Relaxed structures: WTi2VC4

The outermost plane of Ti on both faces of a (11-20) film of WTi2VC4 was replaced by Nb, Hf or Ta. The film has 40 atoms in its cell. They relaxed, at the in-plane lattice that an earlier step gave it.

A (11-20) film of WTi2VC4, about 8 Å thick, relaxed in PBEsol:
40
Lattice="10.0028 0 0 -0.9074 5.1388 0 0 0 19.0257" pbc="T T F"
C 8.718 0.76 6.414
C 0.513 4.506 6.42
C 5.886 1.919 6.502
C 3.061 3.113 6.547
Ti 4.947 0.016 6.615
Ti 6.825 3.826 6.593
W -0.389 2.644 6.708
V 2.262 1.224 6.786
W 9.976 0.056 7.879
Ti 7.22 1.301 7.947
C 5.448 4.492 7.924
C 3.591 0.597 8.012
C 0.966 1.947 8.015
Ti 4.547 2.549 7.983
C 8.183 3.234 7.985
V 1.934 3.771 7.956
C 8.642 0.656 9.513
V 2.238 1.238 9.513
C 5.897 1.915 9.513
W -0.424 2.628 9.513
C 3.157 3.201 9.513
Ti 6.833 3.875 9.513
C 0.485 4.533 9.513
Ti 4.062 5.115 9.513
C 3.591 0.597 11.014
C 0.966 1.947 11.011
Ti 4.547 2.549 11.043
C 8.183 3.234 11.041
W 9.976 0.056 11.147
Ti 7.22 1.301 11.078
V 1.934 3.771 11.07
C 5.448 4.492 11.102
V 2.262 1.224 12.239
W -0.389 2.644 12.318
Ti 4.947 0.016 12.41
Ti 6.825 3.826 12.432
C 5.886 1.919 12.524
C 3.061 3.113 12.478
C 8.718 0.76 12.611
C 0.513 4.506 12.606

A (11-20) film of WTi2VC4, about 8 Å thick, with Nb for the outermost Ti, relaxed in PBEsol:
40
Lattice="10.0028 0 0 -0.9074 5.1388 0 0 0 19.1965" pbc="T T F"
C 8.701 0.765 6.441
C 5.885 1.917 6.509
C 0.515 4.5 6.499
C 3.075 3.104 6.602
Nb 6.851 3.862 6.636
Nb 4.032 5.132 6.668
W -0.387 2.62 6.783
V 2.246 1.238 6.864
W 0.007 0.026 7.954
Ti 7.24 1.31 8.033
C 5.445 4.496 8.042
C 3.591 0.606 8.097
C 0.962 1.943 8.115
Ti 4.533 2.541 8.064
C 8.185 3.224 8.077
V 1.906 3.793 8.054
C 8.655 0.659 9.598
V 2.266 1.254 9.598
C 5.9 1.92 9.598
W -0.461 2.627 9.598
C 3.141 3.199 9.598
Ti 6.81 3.877 9.598
C 0.483 4.541 9.598
Ti 4.08 5.114 9.598
C 3.591 0.606 11.1
C 0.962 1.943 11.081
Ti 4.533 2.541 11.132
C 8.185 3.224 11.119
V 1.906 3.793 11.142
W 0.007 0.026 11.242
Ti 7.24 1.31 11.164
C 5.445 4.496 11.154
V 2.246 1.238 12.332
W -0.387 2.62 12.414
Nb 4.032 5.132 12.529
C 3.075 3.104 12.594
Nb 6.851 3.862 12.561
C 5.885 1.917 12.687
C 0.515 4.5 12.698
C 8.701 0.765 12.755

A (11-20) film of WTi2VC4, about 8 Å thick, with Hf for the outermost Ti, relaxed in PBEsol:
40
Lattice="10.0028 0 0 -0.9074 5.1388 0 0 0 19.1965" pbc="T T F"
C 8.755 0.814 6.492
Hf 6.871 3.856 6.503
C 0.528 4.522 6.47
Hf 3.965 5.124 6.523
C 5.885 1.915 6.556
C 3.019 3.04 6.62
W -0.364 2.668 6.797
V 2.25 1.22 6.885
W -0.004 0.071 7.987
Ti 7.212 1.302 8.02
C 5.443 4.492 7.99
C 3.583 0.589 8.114
C 0.97 1.947 8.116
Ti 4.551 2.544 8.062
C 8.195 3.241 8.076
V 1.912 3.757 8.093
C 8.638 0.666 9.598
V 2.245 1.232 9.598
C 5.894 1.914 9.598
W -0.423 2.619 9.598
C 3.163 3.191 9.598
Ti 6.832 3.882 9.598
C 0.495 4.528 9.598
Ti 4.062 5.11 9.598
C 3.583 0.589 11.082
C 0.97 1.947 11.08
Ti 4.551 2.544 11.135
C 8.195 3.241 11.12
V 1.912 3.757 11.104
W -0.004 0.071 11.21
Ti 7.212 1.302 11.177
C 5.443 4.492 11.207
V 2.25 1.22 12.311
W -0.364 2.668 12.399
C 5.885 1.915 12.64
C 3.019 3.04 12.576
C 8.755 0.814 12.704
Hf 6.871 3.856 12.694
C 0.528 4.522 12.727
Hf 3.965 5.124 12.673

A (11-20) film of WTi2VC4, about 8 Å thick, with Ta for the outermost Ti, relaxed in PBEsol:
40
Lattice="10.0028 0 0 -0.9074 5.1388 0 0 0 19.1965" pbc="T T F"
C 8.69 0.739 6.442
C 5.885 1.921 6.497
C 0.509 4.497 6.496
C 3.085 3.136 6.594
Ta 6.844 3.864 6.647
Ta 4.038 5.126 6.677
W -0.396 2.616 6.776
V 2.247 1.234 6.855
W 0.019 0.033 7.96
Ti 7.241 1.313 8.04
V 1.903 3.784 8.048
C 5.447 4.497 8.045
C 3.593 0.603 8.092
C 0.964 1.946 8.107
Ti 4.531 2.539 8.068
C 8.183 3.228 8.075
C 8.653 0.662 9.598
V 2.26 1.26 9.598
C 5.899 1.921 9.598
W -0.453 2.628 9.598
C 3.144 3.195 9.598
Ti 6.815 3.876 9.598
C 0.488 4.539 9.598
Ti 4.073 5.115 9.598
C 3.593 0.603 11.104
C 0.964 1.946 11.089
Ti 4.531 2.539 11.128
C 8.183 3.228 11.122
V 1.903 3.784 11.148
W 0.019 0.033 11.236
Ti 7.241 1.313 11.156
C 5.447 4.497 11.152
V 2.247 1.234 12.342
W -0.396 2.616 12.42
Ta 6.844 3.864 12.549
Ta 4.038 5.126 12.519
C 3.085 3.136 12.602
C 5.885 1.921 12.7
C 0.509 4.497 12.7
C 8.69 0.739 12.754
